Crystal record: GaAl2BSb4 (P3m1)

GaAl2BSb4 was derived from GaAl2BN4 (P3m1; itself made from AlN by substitution) by replacing N by Sb.

How was it computed?
The geometry is from PBEsol (VASP, 520 eV cutoff) under symmetry constraints. Values from the machine-learned potential PET-MAD-S 1.6 follow a separate relaxation.

Computing times, on virtual CPUs of a shared server
Method | k-points | One run
PBEsol (VASP) | 11×11×3 | 3 min on 1 CPU
r2SCAN (VASP) | 11×11×3 | 10 min on 1 CPU
PET-MAD-S 1.6 | n/a | under 1 s on 1 CPU
One run is the wall time to compute the 8-atom cell from scratch, at fixed geometry with those k-points, plus any analysis of its bands, orbitals and charges, which differs between methods.

The density of states is a broadened average over interpolated bands, and can be 20% or more from the value at the Fermi level itself.

Where are the atoms?
The crystal is trigonal (P3m1). Its primitive cell in POSCAR format:
GaAl2BSb4
1.0
4.168 0 0
-2.084 3.6096 0
0 0 13.937
B Sb Al Ga
1 4 2 1
Direct
0 0 0.7558
0 0 0.4417
0.6667 0.3333 0.1792
0 0 0.9209
0.6667 0.3333 0.7068
0 0 0.2509
0.6667 0.3333 0.514
0.6667 0.3333 0.9907

What is known of its stability?
At 0 K, PET-MAD-S 1.6 finds no imaginary vibration in a supercell of 32 atoms. In PBEsol it is unstable against its elements.

What does the calculation predict?
Formation energy (eV/atom): PBEsol gives 0.151, PET-MAD-S 1.6 gives 0.027
Volume per atom (Å³): PBEsol gives 26.21, PET-MAD-S 1.6 gives 26.43
Bulk modulus (GPa): PET-MAD-S 1.6 gives 57
Density of states at E_F (states/eV per atom): PBEsol gives 0.06

It has no band gap in PBEsol.